Relaxed structures: SiC2N4

Hydrostatic pressure was applied to SiC2N4. The atoms and the lattice relaxed at each pressure.

SiC2N4 (Pn-3m), relaxed in r2SCAN+D4 (our DFT code):
{"group": "Pn-3m", "origin": 2, "cell": {"a": 6.635}, "sites": [["C", "4c", 0, 0, 0.5], ["N", "8e", 0.1044, 0.1044, 0.3956], ["Si", "2a", 0.25, 0.25, 0.25]]}

SiC2N4 (Pn-3m), relaxed in TPSSh (VASP):
{"group": "Pn-3m", "origin": 2, "cell": {"a": 6.653}, "sites": [["C", "4c", 0, 0, 0.5], ["N", "8e", 0.1044, 0.1044, 0.3956], ["Si", "2a", 0.25, 0.25, 0.25]]}

SiC2N4 (Pn-3m), at 1 GPa, relaxed in r2SCAN (our DFT code):
{"group": "Pn-3m", "origin": 2, "cell": {"a": 6.622}, "sites": [["C", "4c", 0, 0, 0.5], ["N", "8e", 0.1044, 0.1044, 0.3956], ["Si", "2a", 0.25, 0.25, 0.25]]}

SiC2N4 (Pn-3m), at 1 GPa, relaxed in PBEsol (our DFT code):
{"group": "Pn-3m", "origin": 2, "cell": {"a": 6.648}, "sites": [["C", "4c", 0, 0, 0.5], ["N", "8e", 0.1046, 0.1046, 0.3954], ["Si", "2a", 0.25, 0.25, 0.25]]}

SiC2N4 (Pn-3m), at 1 GPa, relaxed in r2SCAN+D4 (our DFT code):
{"group": "Pn-3m", "origin": 2, "cell": {"a": 6.616}, "sites": [["C", "4c", 0, 0, 0.5], ["N", "8e", 0.1045, 0.1045, 0.3955], ["Si", "2a", 0.25, 0.25, 0.25]]}

SiC2N4 (Pn-3m), at 1 GPa, relaxed in HSE06 (VASP):
{"group": "Pn-3m", "origin": 2, "cell": {"a": 6.616}, "sites": [["C", "4c", 0, 0, 0.5], ["N", "8e", 0.1044, 0.1044, 0.3956], ["Si", "2a", 0.25, 0.25, 0.25]]}

SiC2N4 (Pn-3m), at 2 GPa, relaxed in r2SCAN (our DFT code):
{"group": "Pn-3m", "origin": 2, "cell": {"a": 6.603}, "sites": [["C", "4c", 0, 0, 0.5], ["N", "8e", 0.1045, 0.1045, 0.3955], ["Si", "2a", 0.25, 0.25, 0.25]]}

SiC2N4 (Pn-3m), at 2 GPa, relaxed in PBEsol (our DFT code):
{"group": "Pn-3m", "origin": 2, "cell": {"a": 6.628}, "sites": [["C", "4c", 0, 0, 0.5], ["N", "8e", 0.1047, 0.1047, 0.3953], ["Si", "2a", 0.25, 0.25, 0.25]]}

SiC2N4 (Pn-3m), at 2 GPa, relaxed in r2SCAN+D4 (our DFT code):
{"group": "Pn-3m", "origin": 2, "cell": {"a": 6.597}, "sites": [["C", "4c", 0, 0, 0.5], ["N", "8e", 0.1046, 0.1046, 0.3954], ["Si", "2a", 0.25, 0.25, 0.25]]}

SiC2N4 (Pn-3m), at 2 GPa, relaxed in HSE06 (VASP):
{"group": "Pn-3m", "origin": 2, "cell": {"a": 6.598}, "sites": [["C", "4c", 0, 0, 0.5], ["N", "8e", 0.1046, 0.1046, 0.3954], ["Si", "2a", 0.25, 0.25, 0.25]]}

SiC2N4 (Pn-3m), at 3 GPa, relaxed in r2SCAN (our DFT code):
{"group": "Pn-3m", "origin": 2, "cell": {"a": 6.585}, "sites": [["C", "4c", 0, 0, 0.5], ["N", "8e", 0.1046, 0.1046, 0.3954], ["Si", "2a", 0.25, 0.25, 0.25]]}

SiC2N4 (Pn-3m), at 3 GPa, relaxed in PBEsol (our DFT code):
{"group": "Pn-3m", "origin": 2, "cell": {"a": 6.609}, "sites": [["C", "4c", 0, 0, 0.5], ["N", "8e", 0.1048, 0.1048, 0.3952], ["Si", "2a", 0.25, 0.25, 0.25]]}

SiC2N4 (Pn-3m), at 3 GPa, relaxed in r2SCAN+D4 (our DFT code):
{"group": "Pn-3m", "origin": 2, "cell": {"a": 6.579}, "sites": [["C", "4c", 0, 0, 0.5], ["N", "8e", 0.1047, 0.1047, 0.3953], ["Si", "2a", 0.25, 0.25, 0.25]]}

SiC2N4 (Pn-3m), at 3 GPa, relaxed in HSE06 (VASP):
{"group": "Pn-3m", "origin": 2, "cell": {"a": 6.58}, "sites": [["C", "4c", 0, 0, 0.5], ["N", "8e", 0.1047, 0.1047, 0.3953], ["Si", "2a", 0.25, 0.25, 0.25]]}

SiC2N4 (Pn-3m), at 4 GPa, relaxed in r2SCAN (our DFT code):
{"group": "Pn-3m", "origin": 2, "cell": {"a": 6.567}, "sites": [["C", "4c", 0, 0, 0.5], ["N", "8e", 0.1047, 0.1047, 0.3953], ["Si", "2a", 0.25, 0.25, 0.25]]}

SiC2N4 (Pn-3m), at 4 GPa, relaxed in PBEsol (our DFT code):
{"group": "Pn-3m", "origin": 2, "cell": {"a": 6.591}, "sites": [["C", "4c", 0, 0, 0.5], ["N", "8e", 0.1049, 0.1049, 0.3951], ["Si", "2a", 0.25, 0.25, 0.25]]}

SiC2N4 (Pn-3m), at 4 GPa, relaxed in r2SCAN+D4 (our DFT code):
{"group": "Pn-3m", "origin": 2, "cell": {"a": 6.562}, "sites": [["C", "4c", 0, 0, 0.5], ["N", "8e", 0.1048, 0.1048, 0.3952], ["Si", "2a", 0.25, 0.25, 0.25]]}

SiC2N4 (Pn-3m), at 4 GPa, relaxed in TPSSh (VASP):
{"group": "Pn-3m", "origin": 2, "cell": {"a": 6.58}, "sites": [["C", "4c", 0, 0, 0.5], ["N", "8e", 0.1048, 0.1048, 0.3952], ["Si", "2a", 0.25, 0.25, 0.25]]}

SiC2N4 (Pn-3m), at 4 GPa, relaxed in HSE06 (VASP):
{"group": "Pn-3m", "origin": 2, "cell": {"a": 6.563}, "sites": [["C", "4c", 0, 0, 0.5], ["N", "8e", 0.1048, 0.1048, 0.3952], ["Si", "2a", 0.25, 0.25, 0.25]]}
